VGeSe4 (P-3m1)

This crystal was modelled from SnSe2 (P-3m1) by replacing Sn by V, then making a 1 + 1 superlattice of V and Ge (0001) planes.

Method
Structure relaxed by PBE+D3(BJ) in the program GPAW. Also run on that structure: r2SCAN+rVV10 (VASP) and all-electron LDA (FLEUR).

Computing times, on virtual CPUs of a shared server
Method | k-points | One run
PBE+D3(BJ) (GPAW) | 13×13×3 | 2.6 min on 4 CPUs
LDA (FLEUR) | 13×13×3 | not given
r2SCAN+rVV10 (VASP) | 13×13×3 | not given
One run is the wall time to compute the 6-atom cell from scratch, at fixed geometry with those k-points, plus any analysis of its bands, orbitals and charges, which differs between methods.

The density of states is a broadened average over interpolated bands, and can be 20% or more from the value at the Fermi level itself. Bulk VGeSe4 (1 + 1 superlattice) was computed with parallel spins. At its relaxed geometry under PBE+D3(BJ), the lower of two antiparallel starts ends within 15 meV per magnetic atom, so the true order is left open. A review of the runs doubts the density of states, as the average over energy may be far from the value at the Fermi level itself, and can even change the other way.

Structure
data_VGeSe4
_symmetry_space_group_name_H-M 'P-3m1'
_symmetry_Int_Tables_number 164
_cell_length_a 3.502
_cell_length_b 3.502
_cell_length_c 11.624
_cell_angle_alpha 90
_cell_angle_beta 90
_cell_angle_gamma 120
loop_
_atom_site_label
_atom_site_fract_x
_atom_site_fract_y
_atom_site_fract_z
Se1 0.3333 0.6667 0.3712
Se2 0.6667 0.3333 0.1318
Ge1 0 0 0
V1 0 0 0.5

Properties
Method | Formation energy (eV/atom) | Spin moment per atom (μB) | Volume per atom (Å³) | Density of states within 0.4 eV of E_F (states/eV per atom)
PBE+D3(BJ) | −0.397 | 0.16 | 20.57 | 0.50
r2SCAN+rVV10 | n/a | 0.18 | n/a | 0.42
LDA | n/a | 0.09 | n/a | 0.57

It has no band gap in PBE+D3(BJ), and the states at the Fermi level are mainly V d and Se p. Local-orbital LDA in the program CP2K has no result, as it didn't converge within the allowed steps.